Computed properties of CrMnPt2Cd2 (R3m)

This crystal was derived from CrFePt2Cd2 (R3m; itself made from MnPtSn by substitution) by replacing Fe by Mn.

Method
PBE: plane-wave DFT, gave the structure
PET-OMat-S: machine-learned potential, relaxed for itself

Computing times, on virtual CPUs of a shared Intel Xeon (Granite Rapids) server
Method | k-points | One run
PBE | 9×9×9 | 1.8 min on 6 CPUs
PET-OMat-S | n/a | under 1 s on 1 CPU
One run is the wall time to compute the 6-atom cell from scratch, at fixed geometry with those k-points, plus any analysis of its bands, orbitals and charges, which differs between methods.

The density of states is a broadened average over interpolated bands, and can be 20% or more from the value at the Fermi level itself. The formation energy's elemental references include antiferromagnetic fcc Mn. Bulk CrMnPt2Cd2 was computed with parallel spins. At its relaxed geometry under PBE, the lower of two antiparallel starts ends about 90 meV per magnetic atom lower, so the moment, gap and stability given are not the ground state's.

Properties
Formation energy (eV/atom): PBE gives 0.095, PET-OMat-S gives 0.122
Spin moment per atom (μB): PBE gives 1.42
Volume per atom (Å³): PBE gives 20.57, PET-OMat-S gives 21.26
Bulk modulus (GPa): PET-OMat-S gives 110
Density of states at E_F (states/eV per atom): PBE gives 0.59

It has no band gap in PBE.

Stability
At 0 K, PET-OMat-S finds it unstable, with imaginary vibration in a supercell of 24 atoms (down to 55i cm⁻¹). In PBE it is unstable against its elements.

Structure
The crystal is trigonal (R3m). Its primitive cell in extended XYZ format, in Å:
6
Lattice="2.2242 3.8525 0 -2.2242 3.8525 0 0 -2.5683 7.2005" pbc="T T T"
Cr 0 5.137 7.179
Mn 0 2.568 3.596
Cd 0 0 5.42
Cd 0 5.137 1.807
Pt 0 2.568 6.295
Pt 0 0 2.706